Tetragonal PbSn2Cd2Te5 from first principles

This crystal was derived from PbSn2Zn2Te5 (I4mm; itself made from PbSn4Te5 by substitution) by replacing Zn by Cd.

We optimised the atoms and lattice with plane-wave r2SCAN in VASP, keeping the symmetry. For comparison we relaxed it with PBEsol (VASP) and the machine-learned potential PET-OMat-S.

Computing times, on virtual CPUs of a shared AMD EPYC server
Method | k-points | One run
r2SCAN (VASP) | 7×7×7 | 3.9 min on 12 CPUs
PBEsol (VASP) | 7×7×7 | 4.1 min on 2 CPUs
r2SCAN-L (VASP) | 7×7×7 | 4.5 min on 8 CPUs
HSE06 (VASP) | 4×4×4 | 40 min on 16 CPUs
PET-OMat-S | n/a | under 1 s on 1 CPU
One run is the wall time to compute the 10-atom cell from scratch, at fixed geometry with those k-points, plus any analysis of its bands, orbitals and charges, which differs between methods.

A machine-learned potential finds that this structure, once disturbed, distorts and gains at least 6 meV per atom. The density of states is a broadened average over interpolated bands, and can be 20% or more from the value at the Fermi level itself.

Property | Method and value
Formation energy (eV/atom) | r2SCAN gives −0.354, PBEsol gives −0.283, PET-OMat-S gives −0.306
Volume per atom (Å³) | r2SCAN gives 31.16, PBEsol gives 29.92, PET-OMat-S gives 31.83
Density of states at E_F (states/eV per atom) | r2SCAN gives 0.12, PBEsol gives 0.18

It has no band gap in r2SCAN.

At 0 K, PET-OMat-S finds a vibration that is very soft or unstable.

The crystal is tetragonal (I4mm). Its primitive cell in POSCAR format:
PbSn2Cd2Te5
1.0
0 -4.4656 0
-4.4656 0 0
2.2328 -2.2328 -15.6251
Cd Sn Te Pb
2 2 5 1
Direct
0.3984 0.6016 0.2032
0.801 0.199 0.3981
0.2036 0.7964 0.5927
0.6007 0.3993 0.7986
0.1017 0.8983 0.7966
0.4967 0.5033 0.0066
0.8955 0.1045 0.209
0.3021 0.6979 0.3959
0.703 0.297 0.5939
0.9972 0.0028 0.0055